Trigonal InB2P3 from first principles

This crystal was built from InGa2P3 (R3; itself made from GaP by substitution) by replacing Ga by B.

How was it computed?
We optimised the atoms and lattice with plane-wave PBE in VASP, keeping the symmetry. We then ran the hybrid HSE06@PBE (GPAW) on the result. For comparison we relaxed it with the machine-learned potential PET-MAD-S 1.6.

Computing times, on virtual CPUs of a shared server
Method | k-points | One run
PBE (VASP) | 5×5×5 | not given
r2SCAN (GPAW) | 5×5×5 | 8 min on 2 CPUs
HSE06@PBE (GPAW) | 3×3×3 | 2.9 min on 2 CPUs
PET-MAD-S 1.6 | n/a | under 1 s on 1 CPU
One run is the wall time to compute the 12-atom cell from scratch, at fixed geometry with those k-points, plus any analysis of its bands, orbitals and charges, which differs between methods.

The HSE06@PBE k-mesh misses a band edge, which was reached by a step of 0.09 eV along the PBE bands. The formation energy's elemental references include orthorhombic P.

Where are the atoms?
The crystal is trigonal (R3). Its primitive cell in extended XYZ format, in Å:
12
Lattice="3.0532 1.7628 6.0188 -3.0532 1.7628 6.0188 0 -3.5256 6.0188" pbc="T T T"
P 0 0 17.288
P 2.219 -0.207 8.054
P 0 0 5.624
P -1.288 -1.818 8.054
P 0 0 11.479
P -0.93 2.025 8.054
B 0 0 14.829
B -0.971 1.724 12.085
B 1.979 -0.021 12.085
B -1.007 -1.703 12.085
In 0 0 3.181
In 0 0 9.028

What does the calculation predict?
Band gap (eV): PBE gives 0.49, HSE06@PBE gives 1.17
Formation energy (eV/atom): PBE gives 0.059, PET-MAD-S 1.6 gives −0.016
Volume per atom (Å³): PBE gives 16.20, PET-MAD-S 1.6 gives 16.02
Bulk modulus (GPa): PET-MAD-S 1.6 gives 92

In PBE the gap is indirect; the valence edge is mainly P p; the conduction edge is mainly B s, P s and B p.

What is known of its stability?
At 0 K, PET-MAD-S 1.6 finds no imaginary vibration at the zone centre. In PBE it is unstable against its elements.